Relaxed structures: NaInO2

In NaInO2, a fraction x of the Na atoms was replaced by Li. Every composition used one cell of 8 atoms with 2 of these sites, and the atoms and the lattice relaxed.

NaInO2 (I-42d), relaxed in SCAN+rVV10 (VASP) (doubtful: it relaxed to a cell whose proportions differ from the given one's by over 8%):
{"group": "I-42d", "cell": {"a": 5.514, "c": 7.77}, "sites": [["In", "4b", 0, 0, 0.5], ["Na", "4a", 0, 0, 0], ["O", "8d", 0.215, 0.75, 0.625]]}

NaLiIn2O4 (I-4), relaxed in PBEsol (our DFT code) (doubtful: two programs disagree under PBEsol):
{"group": "I-4", "cell": {"a": 4.884, "c": 9.621}, "sites": [["In", "2b", 0, 0, 0.5], ["In", "2d", 0, 0.5, 0.75], ["Li", "2c", 0, 0.5, 0.25], ["Na", "2a", 0, 0, 0], ["O", "8g", 0.2308, 0.2354, 0.3658]]}

NaLiIn2O4 (I-4), relaxed in r2SCAN+D3(BJ) (our DFT code):
{"group": "I-4", "cell": {"a": 4.831, "c": 9.676}, "sites": [["In", "2b", 0, 0, 0.5], ["In", "2d", 0, 0.5, 0.75], ["Li", "2c", 0, 0.5, 0.25], ["Na", "2a", 0, 0, 0], ["O", "8g", 0.2306, 0.2373, 0.366]]}

NaLiIn2O4 (I-4), relaxed in SCAN+rVV10 (VASP):
{"group": "I-4", "cell": {"a": 4.847, "c": 9.627}, "sites": [["In", "2b", 0, 0, 0.5], ["In", "2d", 0, 0.5, 0.75], ["Li", "2c", 0, 0.5, 0.25], ["Na", "2a", 0, 0, 0], ["O", "8g", 0.2306, 0.2379, 0.3658]]}

LiInO2 (I-42d), relaxed in SCAN+rVV10 (VASP):
{"group": "I-42d", "cell": {"a": 4.556, "c": 9.729}, "sites": [["In", "4b", 0, 0, 0.5], ["Li", "4a", 0, 0, 0], ["O", "8d", 0.2333, 0.75, 0.125]]}
